Relaxed structures: MnPtGa

The amount of Ti in MnPtGa was varied, by putting it in place of one Mn atom in cells of 36, 18 and 12 atoms. In each cell the atoms and the lattice relaxed.

MnPtGa (P63/mmc), spin-polarized, relaxed in LDA (VASP):
{"group": "P6_3/mmc", "cell": {"a": 4.257, "c": 5.247}, "sites": [["Ga", "2d", "1/3", "2/3", 0.75], ["Mn", "2a", 0, 0, 0], ["Pt", "2c", "1/3", "2/3", 0.25]]}

Ti substituting for Mn in MnPtGa (P63/mmc), 8.33% Ti, spin-polarized, relaxed in LDA (VASP):
{"group": "P-31m", "cell": {"a": 7.396, "c": 10.464}, "sites": [["Ga", "6k", 0, 0.3341, 0.1251], ["Ga", "6k", 0, 0.3375, 0.6273], ["Mn", "1a", 0, 0, 0], ["Mn", "2c", "1/3", "2/3", 0], ["Mn", "2d", "1/3", "2/3", 0.5], ["Mn", "2e", 0, 0, 0.2531], ["Mn", "4h", "1/3", "2/3", 0.2498], ["Pt", "6k", 0, 0.3312, 0.3749], ["Pt", "6k", 0, 0.332, 0.8753], ["Ti", "1b", 0, 0, 0.5]]}

Ti substituting for Mn in MnPtGa (P63/mmc), 16.7% Ti, spin-polarized, relaxed in LDA (VASP):
{"group": "R-3", "cell": {"a": 7.399, "c": 15.779}, "sites": [["Ga", "18f", 0.0012, 0.6635, 0.9152], ["Mn", "3b", 0, 0, 0.5], ["Mn", "6c", 0, 0, 0.1652], ["Mn", "6c", 0, 0, 0.3333], ["Pt", "18f", 0.0008, 0.6688, 0.0834], ["Ti", "3a", 0, 0, 0]]}

Ti substituting for Mn in MnPtGa (P63/mmc), 25% Ti, spin-polarized, relaxed in LDA (VASP):
12
Lattice="4.28 0 0 -2.14 3.7066 0 0 0 10.5239" pbc="T T T"
Mn 0 0 0.007
Ga 2.14 1.236 1.264
Pt 0 2.471 1.288
Ti 0 0 2.631
Pt 2.14 1.236 3.974
Ga 0 2.471 3.998
Mn 0 0 5.255
Ga 2.14 1.236 6.588
Pt 0 2.471 6.581
Mn 0 0 7.893
Pt 2.14 1.236 9.205
Ga 0 2.471 9.197

Ti substituting for Mn in MnPtGa (P63/mmc), 25% Ti, spin-polarized, relaxed in r2SCAN (VASP) (doubtful):
12
Lattice="4.3432 0 0 -2.1716 3.7613 0 0 0 11.0804" pbc="T T T"
Mn 0 0 0.036
Ga 2.172 1.254 1.342
Pt 0 2.508 1.385
Ti 0 0 2.77
Pt 2.172 1.254 4.155
Ga 0 2.508 4.198
Mn 0 0 5.504
Ga 2.172 1.254 6.922
Pt 0 2.508 6.917
Mn 0 0 8.31
Pt 2.172 1.254 9.703
Ga 0 2.508 9.698
